Relaxed structures: SiGe

Biaxial strain was applied to SiGe in the (11-20) plane. Positive strain is tensile. The atoms and the rest of the lattice relaxed, so that the only stress is the imposed one.

SiGe (P-3m1), relaxed in PBE (GPAW):
{"group": "P-3m1", "cell": {"a": 3.951, "c": 6.527}, "sites": [["Ge", "2d", "1/3", "2/3", 0.4318], ["Si", "2d", "1/3", "2/3", 0.0577]]}

SiGe (P-3m1), +0.8% biaxial strain in the (11-20) plane, relaxed in PBE (GPAW):
{"group": "C2/m", "cell": {"a": 6.898, "b": 3.938, "c": 6.58, "beta": 90.0}, "sites": [["Ge", "4i", 0.166, 0.5, 0.5685], ["Si", "4i", 0.1662, 0.5, 0.942]]}

SiGe (P-3m1), +1.6% biaxial strain in the (11-20) plane, relaxed in PBE (GPAW):
{"group": "C2/m", "cell": {"a": 6.953, "b": 3.926, "c": 6.632, "beta": 90.0}, "sites": [["Ge", "4i", 0.1655, 0.5, 0.5687], ["Si", "4i", 0.1658, 0.5, 0.9417]]}

SiGe (P-3m1), +2.4% biaxial strain in the (11-20) plane, relaxed in PBE (GPAW):
{"group": "C2/m", "cell": {"a": 7.008, "b": 3.916, "c": 6.684, "beta": 90.0}, "sites": [["Ge", "4i", 0.165, 0.5, 0.5689], ["Si", "4i", 0.1654, 0.5, 0.9414]]}

SiGe (P-3m1), +2.4% biaxial strain in the (11-20) plane, other dimensions held, relaxed in PBE (GPAW):
{"group": "C2/m", "cell": {"a": 7.008, "b": 3.951, "c": 6.684, "beta": 90.0}, "sites": [["Ge", "4i", 0.1654, 0.5, 0.5685], ["Si", "4i", 0.1658, 0.5, 0.9416]]}
